Monoclinic AlB3SbAs3 from first principles

This crystal was derived from AlB3PAs3 (Pm; itself made from BAs by substitution) by replacing P by Sb.

The geometry is from r2SCAN (our DFT code, 500 eV cutoff) under symmetry constraints. Values from the hybrid HSE06 (our DFT code) and PBEsol (our DFT code) follow a separate relaxation.

Computing times, on virtual CPUs of a shared AMD EPYC server
Method | k-points | One run
r2SCAN (our DFT code) | 6×11×6 | 1.9 min on 1 CPU
r2SCAN (VASP) | 6×11×6 | not given
PBEsol (our DFT code) | 6×11×6 | 92 s on 1 CPU
SCAN (VASP) | 6×11×6 | not given
TASK (VASP) | 6×11×6 | not given
N12-SX (VASP) | 4×6×3 | not given
HSE06 (our DFT code) | 6×10×6 | 2.8 min on 6 CPUs
One run is the wall time to compute the 8-atom cell from scratch, at fixed geometry with those k-points, plus any analysis of its bands, orbitals and charges, which differs between methods.

Spin-orbit coupling is left out of the properties listed below, though the crystal holds Sb. The hardness isn't simulated, but is estimated as 0.151 times the shear modulus, by Teter's empirical rule. In tests on known covalent crystals, that was typically within 20% of the measured hardness, and at times 50% off. It leaves out the hardening of real samples by alloying, dopants and other defects.

The crystal is monoclinic (Pm). Its primitive cell in extended XYZ format, in Å:
8
Lattice="6.0171 0 -0.0063 0 3.5814 0 -0.0067 0 6.3036" pbc="T T T"
B 3.808 1.791 5.292
B 3.834 0 2.048
B 0.597 0 4.199
Al 0.814 1.791 1.046
Sb 2.938 0 4.198
As 5.912 1.791 5.118
As 3.237 1.791 1.018
As 5.909 0 2.267

Al has 4 As at 2.36 to 2.42 Å.

Property | r2SCAN | HSE06 | PBEsol
Band gap (eV) | 0.74 | 1.12 | 0.42
Formation energy (eV/atom) | 0.015 | 0.010 | 0.100
Volume per atom (Å³) | 16.98 | 16.83 | 16.76
Bulk modulus (GPa) | n/a | n/a | 106
Vickers hardness estimate (GPa) | n/a | n/a | 12.1
Harmonic-mean hole mass (m_e) | 0.27 | 0.27 | 0.28

In r2SCAN the gap is direct; the valence edge is mainly As p and B p.

At 0 K, r2SCAN finds no imaginary vibration at the zone centre.